Crystal record: CuSn2GaO4 (C2/m)

The starting structure is that of MgZnO2 (R-3m), with Mg replaced by Sn and Zn replaced by equal parts of Cu and Ga in one ordered arrangement.

Our DFT code relaxed the cell in HSE06, with our DFT code's soft PAW datasets, plane waves to 420 eV, Gaussian smearing of 0.02 eV, and energies, forces and stresses corrected to twice the k-points along each axis by r2SCAN's change. That geometry also served for PBEsol+U (VASP; U = 4 eV on Cu d). A copy was also relaxed with r2SCAN (our DFT code) and the hybrid HSE12s (our DFT code).

Computing times, on virtual CPUs of a shared AMD EPYC server
Method | k-points | One run
HSE06 (our DFT code) | 5×5×3 | 96 s on 1 CPU
r2SCAN (our DFT code) | 8×8×5 | 83 s on 1 CPU
PBEsol+U (VASP) | 8×8×5 | not given
r2SCAN (our DFT code, second run) | 8×8×5 | 64 s on 1 CPU
mTASK (VASP) | 8×8×5 | not given
HSE12s (our DFT code) | 5×5×3 | 73 s on 1 CPU
One run is the wall time to compute the 8-atom cell from scratch, at fixed geometry with those k-points, plus any analysis of its bands, orbitals and charges, which differs between methods. Semilocal runs correct the energies, forces and stresses of HSE06 (our DFT code) and HSE12s (our DFT code) for a coarse k-mesh, and a single run's time leaves them out.

HSE12s is a refit of the screened hybrid HSE06, with more exact exchange of half the range. The HSE06 k-mesh is coarse, which can put its gap about 0.05 eV off.

Property | Method and value
Band gap (eV) | HSE06 gives 1.88, r2SCAN gives 1.13, PBEsol+U gives 1.14, HSE12s gives 1.83
Formation energy (eV/atom) | HSE06 gives −1.244, r2SCAN gives −1.353
Volume per atom (Å³) | HSE06 gives 14.39, r2SCAN gives 14.04, HSE12s gives 14.16
Bulk modulus (GPa) | HSE12s gives 67
Harmonic-mean electron mass (m_e) | r2SCAN gives 0.845, HSE12s gives 0.637
Harmonic-mean hole mass (m_e) | r2SCAN gives 1.05, HSE12s gives 0.94
Shear modulus (GPa) | HSE12s gives 44

In HSE06 the gap is indirect. The machine-learned potential MACE-MPA-0 has no result, as it relaxes the parent to another structure.

At 0 K, HSE06 finds no imaginary vibration at the zone centre.

The crystal is monoclinic, C2/m (No. 12), with a = 11.913 Å, b = 3.239 Å, c = 6.143 Å, β = 103.8°. Its sites are O 4i (0.6637, 0, 0.025), 4i (0.0372, 0, 0.220); Cu 2c (0, 0, 1/2); Ga 2b (0, 1/2, 0); Sn 4i (0.2281, 0, 0.247). Ga has 6 O at 1.92 to 2.09 Å; Sn has 4 O at 2.14 to 2.34 Å.